Relaxed structures: CaIrGa3

Films of CaIrGa3 with (100) faces were cut to different thicknesses. Each has the bulk's composition, and bare surfaces. The in-plane lattice was held at the bulk's, and all atoms relaxed.

The (100) surface of CaIrGa3 (I4mm), 4.2 Å film, relaxed in r2SCAN:
10
Lattice="10.6329 0 0 0 4.2549 0 0 0 15.1103" pbc="T T F"
Ga 8.27 0 6.073
Ga 9.885 2.127 6.07
Ga 2.104 0 6.404
Ca 5.061 2.127 6.565
Ir 1.395 2.127 7.23
Ir 6.711 0 7.88
Ca 10.378 0 8.545
Ga 7.42 2.127 8.706
Ga 4.568 0 9.04
Ga 2.954 2.127 9.037

The (100) surface of CaIrGa3 (I4mm), 4.2 Å film, relaxed in PBEsol:
10
Lattice="10.6647 0 0 0 4.2173 0 0 0 15.1103" pbc="T T F"
Ga 8.305 0 5.997
Ga 9.884 2.109 6.123
Ca 4.981 2.109 6.543
Ga 2.341 0 6.917
Ir 1.284 2.109 7.392
Ir 6.616 0 7.718
Ga 7.673 2.109 8.193
Ca 10.313 0 8.568
Ga 4.552 0 8.987
Ga 2.973 2.109 9.114

The (100) surface of CaIrGa3 (I4mm), 6.3 Å film, relaxed in r2SCAN:
15
Lattice="10.6329 0 0 0 4.2549 0 0 0 17.2206" pbc="T T F"
Ga 2.48 0 6.333
Ga 9.543 2.127 6.384
Ir 1.348 2.127 6.501
Ga 8.039 0 6.567
Ca 5.349 2.127 6.708
Ca 0.069 0 8.61
Ga 4.157 0 8.61
Ir 6.589 0 8.61
Ga 2.522 2.127 8.61
Ga 7.974 2.127 8.61
Ca 5.349 2.127 10.513
Ga 8.039 0 10.653
Ir 1.348 2.127 10.72
Ga 9.543 2.127 10.837
Ga 2.48 0 10.887

The (100) surface of CaIrGa3 (I4mm), 6.3 Å film, relaxed in PBEsol:
15
Lattice="10.6647 0 0 0 4.2173 0 0 0 17.2206" pbc="T T F"
Ga 2.493 0 6.366
Ga 9.571 2.109 6.386
Ir 1.334 2.109 6.522
Ga 8.048 0 6.57
Ca 5.377 2.109 6.745
Ca 0.077 0 8.61
Ga 4.167 0 8.61
Ir 6.601 0 8.61
Ga 2.547 2.109 8.61
Ga 8.014 2.109 8.61
Ca 5.377 2.109 10.475
Ga 8.048 0 10.651
Ir 1.334 2.109 10.699
Ga 9.571 2.109 10.834
Ga 2.493 0 10.854

The (100) surface of CaIrGa3 (I4mm), 8.4 Å film, relaxed in r2SCAN:
20
Lattice="10.6329 0 0 0 4.2549 0 0 0 19.3309" pbc="T T F"
Ga 2.104 0 6.035
Ga 8.333 0 6.313
Ca 4.906 2.127 6.397
Ga 10.146 2.127 6.583
Ir 1.887 2.127 7.071
Ir 6.384 0 7.897
Ga 7.765 2.127 8.011
Ga 3.892 0 8.476
Ca 0.213 0 8.981
Ga 2.486 2.127 9.398
Ga 7.802 0 9.933
Ca 5.529 2.127 10.35
Ga 9.209 2.127 10.855
Ga 2.448 0 11.32
Ir 1.067 2.127 11.434
Ir 7.203 0 12.26
Ga 4.829 0 12.748
Ca 10.222 0 12.934
Ga 3.016 2.127 13.018
Ga 7.421 2.127 13.296

The (100) surface of CaIrGa3 (I4mm), 8.4 Å film, relaxed in PBEsol:
20
Lattice="10.6647 0 0 0 4.2173 0 0 0 19.3309" pbc="T T F"
Ga 2.073 0 6.094
Ga 8.416 0 6.368
Ca 4.878 2.109 6.391
Ga 10.215 2.109 6.726
Ir 1.942 2.109 7.184
Ir 6.334 0 7.844
Ga 7.747 2.109 7.935
Ga 3.853 0 8.449
Ca 0.273 0 9.086
Ga 2.528 2.109 9.521
Ga 7.86 0 9.81
Ca 5.605 2.109 10.244
Ga 9.185 2.109 10.882
Ga 2.414 0 11.396
Ir 1.002 2.109 11.486
Ir 7.274 0 12.147
Ga 4.882 0 12.605
Ca 10.211 0 12.94
Ga 3.084 2.109 12.963
Ga 7.405 2.109 13.237
